Relaxed structures: Ag5PS4Cl2

In Ag5PS4Cl2, every P atom was replaced by N or Bi. Each began in the structure of Ag5PS4Cl2, and the atoms and the lattice relaxed within its symmetry.

Ag5PS4Cl2 (Amm2), relaxed in PBE (CP2K):
{"group": "Amm2", "cell": {"a": 7.469, "b": 11.258, "c": 6.331}, "sites": [["Ag", "2b", 0.5, 0, 0.4063], ["Ag", "8f", 0.2186, 0.192, 0.8686], ["Cl", "4e", 0.5, 0.1694, 0.1116], ["P", "2a", 0, 0, 0.4651], ["S", "4c", 0.2296, 0, 0.654], ["S", "4d", 0, 0.1479, 0.2647]]}

Ag5NS4Cl2 (Amm2), relaxed in PBE (CP2K):
{"group": "Amm2", "cell": {"a": 7.286, "b": 11.029, "c": 6.137}, "sites": [["Ag", "2b", 0.5, 0, 0.4239], ["Ag", "8f", 0.2068, 0.1953, 0.8662], ["Cl", "4e", 0.5, 0.1648, 0.1002], ["N", "2a", 0, 0, 0.4783], ["S", "4c", 0.2094, 0, 0.6464], ["S", "4d", 0, 0.1348, 0.273]]}

Ag5BiS4Cl2 (Amm2), relaxed in PBE (CP2K):
{"group": "Amm2", "cell": {"a": 7.757, "b": 11.987, "c": 6.293}, "sites": [["Ag", "2b", 0.5, 0, 0.4029], ["Ag", "8f", 0.2245, 0.1853, 0.8726], ["Bi", "2a", 0, 0, 0.4465], ["Cl", "4e", 0.5, 0.1687, 0.128], ["S", "4c", 0.2659, 0, 0.6828], ["S", "4d", 0, 0.1809, 0.2224]]}
